Orthorhombic Fe3Co2Pt from first principles

Fe3Co2Pt was derived from Fe3Co2Ni (Cmmm; itself made from CoFe by substitution) by replacing Ni by Pt.

Our DFT code relaxed the cell in PBE, with our DFT code's soft PAW datasets, plane waves to 420 eV, Gaussian smearing of 0.1 eV. That geometry also served for PW91 (VASP). A copy was also relaxed with the machine-learned potential MACE-MPA-0.

Computing times, on virtual CPUs of a shared Intel Xeon (Granite Rapids) server
Method | k-points | One run
PBE (our DFT code) | 9×10×11 | 76 s on 8 CPUs
PW91 (VASP) | 9×10×11 | not given
MACE-MPA-0 | n/a | under 1 s on 1 CPU
One run is the wall time to compute the 6-atom cell from scratch, at fixed geometry with those k-points, plus any analysis of its bands, orbitals and charges, which differs between methods.

The density of states is a broadened average over interpolated bands, and can be 20% or more from the value at the Fermi level itself. The spins were started parallel, and another order may lie lower.

The crystal is orthorhombic (Cmmm). Its primitive cell in extended XYZ format, in Å:
6
Lattice="1.9671 -5.8156 0 1.9671 5.8157 0 0 0 3.269" pbc="T T T"
Fe 1.967 3.78 0
Fe 1.967 0 0
Fe 1.967 -3.78 0
Co 1.967 1.922 1.634
Co 1.967 -1.922 1.634
Pt 0 0 1.634

Property | PBE | MACE-MPA-0 | PW91
Formation energy (eV/atom) | −0.047 | −0.057 | n/a
Spin moment per atom (μB) | 2.04 | n/a | 2.00
Volume per atom (Å³) | 12.47 | 12.51 | n/a
Bulk modulus (GPa) | n/a | 182 | n/a
Density of states at E_F (states/eV per atom) | 0.96 | n/a | 1.10

It has no band gap in PBE, and the states at the Fermi level are mainly Fe d and Co d. The force field EAM has no result, as it relaxes the parent to another structure.

At 0 K, MACE-MPA-0 finds no imaginary vibration in a supercell of 12 atoms.